Relaxed structures: AlB4N5

In AlB4N5, one Al atom in 4 was replaced by Hg or Pb. All runs used one cell of 40 atoms, in which the atoms and the lattice relaxed.

Hg substituting for Al in AlB4N5 (I-4), 1 in 4, spin-polarized, relaxed in r2SCAN (VASP):
{"group": "I-4", "cell": {"a": 8.477, "c": 7.696}, "sites": [["Al", "2a", 0, 0, 0], ["Al", "2c", 0, 0.5, 0.25], ["Al", "2d", 0, 0.5, 0.75], ["B", "8g", 0.1011, 0.2034, 0.2432], ["B", "8g", 0.1018, 0.6993, 0.4959], ["B", "8g", 0.1053, 0.7016, 0.9947], ["B", "8g", 0.1068, 0.2032, 0.7518], ["Hg", "2b", 0, 0, 0.5], ["N", "8g", 0.0507, 0.3366, 0.1038], ["N", "8g", 0.0542, 0.8361, 0.859], ["N", "8g", 0.0552, 0.3337, 0.6104], ["N", "8g", 0.06, 0.8154, 0.3403], ["N", "8g", 0.2468, 0.7519, 0.6212]]}

Hg substituting for Al in AlB4N5 (I-4), 1 in 4, spin-polarized, relaxed in PBEsol (VASP):
{"group": "I-4", "cell": {"a": 8.46, "c": 7.683}, "sites": [["Al", "2a", 0, 0, 0], ["Al", "2c", 0, 0.5, 0.25], ["Al", "2d", 0, 0.5, 0.75], ["B", "8g", 0.1016, 0.2036, 0.2436], ["B", "8g", 0.1017, 0.6998, 0.4963], ["B", "8g", 0.1052, 0.7019, 0.995], ["B", "8g", 0.1064, 0.2034, 0.7516], ["Hg", "2b", 0, 0, 0.5], ["N", "8g", 0.0509, 0.3357, 0.1032], ["N", "8g", 0.0543, 0.8352, 0.8581], ["N", "8g", 0.0552, 0.3329, 0.6095], ["N", "8g", 0.0598, 0.8154, 0.3403], ["N", "8g", 0.247, 0.7518, 0.6215]]}

Hg substituting for Al in AlB4N5 (I-4), 1 in 4, spin-polarized, relaxed in HSE06 (VASP):
{"group": "I-4", "cell": {"a": 8.439, "c": 7.665}, "sites": [["Al", "2a", 0, 0, 0], ["Al", "2c", 0, 0.5, 0.25], ["Al", "2d", 0, 0.5, 0.75], ["B", "8g", 0.1015, 0.2036, 0.2433], ["B", "8g", 0.1018, 0.6996, 0.4961], ["B", "8g", 0.1053, 0.7017, 0.9949], ["B", "8g", 0.1067, 0.2034, 0.7518], ["Hg", "2b", 0, 0, 0.5], ["N", "8g", 0.051, 0.3362, 0.1035], ["N", "8g", 0.0542, 0.8355, 0.8586], ["N", "8g", 0.0551, 0.3332, 0.6099], ["N", "8g", 0.0598, 0.8156, 0.3403], ["N", "8g", 0.2469, 0.752, 0.6215]]}

Pb substituting for Al in AlB4N5 (I-4), 1 in 4, spin-polarized, relaxed in r2SCAN (VASP):
{"group": "I-4", "cell": {"a": 8.509, "c": 7.717}, "sites": [["Al", "2a", 0, 0, 0], ["Al", "2c", 0, 0.5, 0.25], ["Al", "2d", 0, 0.5, 0.75], ["B", "8g", 0.0996, 0.2056, 0.2416], ["B", "8g", 0.1025, 0.6964, 0.4959], ["B", "8g", 0.1059, 0.702, 0.9938], ["B", "8g", 0.1091, 0.2038, 0.7531], ["N", "8g", 0.0492, 0.337, 0.102], ["N", "8g", 0.0546, 0.8372, 0.8584], ["N", "8g", 0.0558, 0.3334, 0.6113], ["N", "8g", 0.0611, 0.8107, 0.339], ["N", "8g", 0.2462, 0.7517, 0.6203], ["Pb", "2b", 0, 0, 0.5]]}

Pb substituting for Al in AlB4N5 (I-4), 1 in 4, spin-polarized, relaxed in PBEsol (VASP):
{"group": "I-4", "cell": {"a": 8.49, "c": 7.705}, "sites": [["Al", "2a", 0, 0, 0], ["Al", "2c", 0, 0.5, 0.25], ["Al", "2d", 0, 0.5, 0.75], ["B", "8g", 0.1004, 0.2058, 0.2419], ["B", "8g", 0.1023, 0.6969, 0.4964], ["B", "8g", 0.1059, 0.7022, 0.994], ["B", "8g", 0.1086, 0.2039, 0.7529], ["N", "8g", 0.0495, 0.3361, 0.1012], ["N", "8g", 0.0546, 0.8363, 0.8574], ["N", "8g", 0.0558, 0.3325, 0.6104], ["N", "8g", 0.061, 0.8103, 0.3387], ["N", "8g", 0.2463, 0.7517, 0.6206], ["Pb", "2b", 0, 0, 0.5]]}

Pb substituting for Al in AlB4N5 (I-4), 1 in 4, spin-polarized, relaxed in HSE06 (VASP):
{"group": "I-4", "cell": {"a": 8.471, "c": 7.682}, "sites": [["Al", "2a", 0, 0, 0], ["Al", "2c", 0, 0.5, 0.25], ["Al", "2d", 0, 0.5, 0.75], ["B", "8g", 0.1002, 0.2057, 0.2418], ["B", "8g", 0.1025, 0.6967, 0.4961], ["B", "8g", 0.1059, 0.7021, 0.994], ["B", "8g", 0.1089, 0.2038, 0.753], ["N", "8g", 0.0494, 0.3365, 0.1017], ["N", "8g", 0.0545, 0.8366, 0.8579], ["N", "8g", 0.0557, 0.3329, 0.6108], ["N", "8g", 0.0609, 0.811, 0.3392], ["N", "8g", 0.2463, 0.7518, 0.6206], ["Pb", "2b", 0, 0, 0.5]]}
